Relaxed structures: BaTe2O6

In BaTe2O6, a fraction x of the Ba atoms was replaced by Sr. Every composition used one cell of 18 atoms with 2 of these sites, and the atoms and the lattice relaxed.

BaTe2O6 (Cmcm), relaxed in r2SCAN:
{"group": "Cmcm", "cell": {"a": 5.598, "b": 12.869, "c": 7.363}, "sites": [["Ba", "4c", 0, 0.2796, 0.75], ["O", "4c", 0, 0.047, 0.25], ["O", "4c", 0, 0.2728, 0.25], ["O", "16h", 0.2362, 0.1051, 0.5449], ["Te", "4a", 0, 0, 0], ["Te", "4c", 0, 0.4148, 0.25]]}

BaTe2O6 (Cmcm), relaxed in PBEsol:
{"group": "Cmcm", "cell": {"a": 5.587, "b": 12.779, "c": 7.387}, "sites": [["Ba", "4c", 0, 0.2779, 0.75], ["O", "4c", 0, 0.0489, 0.25], ["O", "4c", 0, 0.2709, 0.25], ["O", "16h", 0.2372, 0.1071, 0.5445], ["Te", "4a", 0, 0, 0], ["Te", "4c", 0, 0.4148, 0.25]]}

BaSrTe4O12 (Amm2), unstable to distortion according to a learned potential, relaxed in PBEsol:
{"group": "Amm2", "cell": {"a": 7.379, "b": 5.57, "c": 12.595}, "sites": [["Ba", "2a", 0, 0, 0.7212], ["O", "2a", 0, 0, 0.0486], ["O", "2a", 0, 0, 0.2686], ["O", "2b", 0.5, 0, 0.7326], ["O", "2b", 0.5, 0, 0.9514], ["O", "8f", 0.2076, 0.2394, 0.892], ["O", "8f", 0.2966, 0.2346, 0.1103], ["Sr", "2b", 0.5, 0, 0.2678], ["Te", "2a", 0, 0, 0.4142], ["Te", "2b", 0.5, 0, 0.5865], ["Te", "4c", 0.2509, 0, 0]]}

SrTe2O6 (Cmcm), unstable to distortion according to a learned potential, relaxed in PBEsol:
{"group": "Cmcm", "cell": {"a": 5.541, "b": 12.398, "c": 7.371}, "sites": [["O", "4c", 0, 0.0478, 0.25], ["O", "4c", 0, 0.2646, 0.25], ["O", "16h", 0.2374, 0.1114, 0.5437], ["Sr", "4c", 0, 0.2712, 0.75], ["Te", "4a", 0, 0, 0], ["Te", "4c", 0, 0.4126, 0.25]]}
